Crystal record: AgAuS (Cmcm)

The starting structure is that of AgCuS (Cmc2_1), with Cu replaced by Au.

Structure relaxed by PBEsol in the program VASP. Also run on that structure: the hybrid r2SCAN0 (VASP) and MS2 (GPAW). Relaxed separately: the machine-learned potential SevenNet-0.

Computing times, on virtual CPUs of a shared server
Method | k-points | One run
PBEsol (VASP) | 7×7×4 | not given
MS2 (GPAW) | 7×7×4 | 4.6 min on 2 CPUs
r2SCAN0 (VASP) | 4×4×2 | not given
SevenNet-0 | n/a | under 1 s on 1 CPU
One run is the wall time to compute the 6-atom cell from scratch, at fixed geometry with those k-points, plus any analysis of its bands, orbitals and charges, which differs between methods.

The formation energy's elemental references include the S8 molecule. A review of the runs doubts the band gap from r2SCAN0 (VASP), as the k-mesh, or the interpolation on it, may be too coarse.

Property | Method and value
Band gap (eV) | PBEsol gives 0.39, r2SCAN0 gives 2.16, MS2 gives 0.50
Formation energy (eV/atom) | PBEsol gives 0.055, SevenNet-0 gives 0.044
Volume per atom (Å³) | PBEsol gives 19.89, SevenNet-0 gives 22.12
Bulk modulus (GPa) | PBEsol gives 39, SevenNet-0 gives 33
Harmonic-mean electron mass (m_e) | PBEsol gives 0.112
Harmonic-mean hole mass (m_e) | PBEsol gives 0.12
Shear modulus (GPa) | PBEsol gives 13, SevenNet-0 gives 9
Debye temperature from elasticity (K) | PBEsol gives 147, SevenNet-0 gives 121
Highest TO phonon at Γ (cm⁻¹) | PBEsol gives 301, SevenNet-0 gives 227

In PBEsol the gap is direct; the valence edge is mainly Au d, S p and Ag d; the conduction edge is mainly Au d, S p and Au s.

At 0 K, PBEsol finds a vibration that is very soft or unstable, though local-orbital optB88-vdW in the program SIESTA finds no imaginary vibration at the zone centre. In PBEsol it is unstable against its elements.

data_AgAuS
_symmetry_space_group_name_H-M 'Cmcm'
_symmetry_Int_Tables_number 63
_cell_length_a 4.461
_cell_length_b 7.172
_cell_length_c 7.462
_cell_angle_alpha 90
_cell_angle_beta 90
_cell_angle_gamma 90
loop_
_atom_site_label
_atom_site_fract_x
_atom_site_fract_y
_atom_site_fract_z
S1 0 0.2147 0.75
Ag1 0 0 0
Au1 0 0.3972 0.25

Au has 3 S at 2.37 to 2.78 Å.